Relaxed structures: Ta5B6

In Ta5B6, every Ta atom was replaced by Nb or Mo. Each began in the structure of Ta5B6, and the atoms and the lattice relaxed within its symmetry.

Mo5B6 (Cmmm), held on the lattice of Ta5B6, relaxed in r2SCAN:
{"group": "Cmmm", "cell": {"a": 3.144, "b": 22.652, "c": 3.287}, "sites": [["B", "4i", 0, 0.2728, 0], ["B", "4j", 0, 0.0834, 0.5], ["B", "4j", 0, 0.4597, 0.5], ["Mo", "2a", 0, 0, 0], ["Mo", "4i", 0, 0.3859, 0], ["Mo", "4j", 0, 0.1961, 0.5]]}

Mo5B6 (Cmmm), held on the lattice of Ta5B6, relaxed in PBEsol:
{"group": "Cmmm", "cell": {"a": 3.134, "b": 22.581, "c": 3.272}, "sites": [["B", "4i", 0, 0.2729, 0], ["B", "4j", 0, 0.0836, 0.5], ["B", "4j", 0, 0.4597, 0.5], ["Mo", "2a", 0, 0, 0], ["Mo", "4i", 0, 0.3859, 0], ["Mo", "4j", 0, 0.1961, 0.5]]}
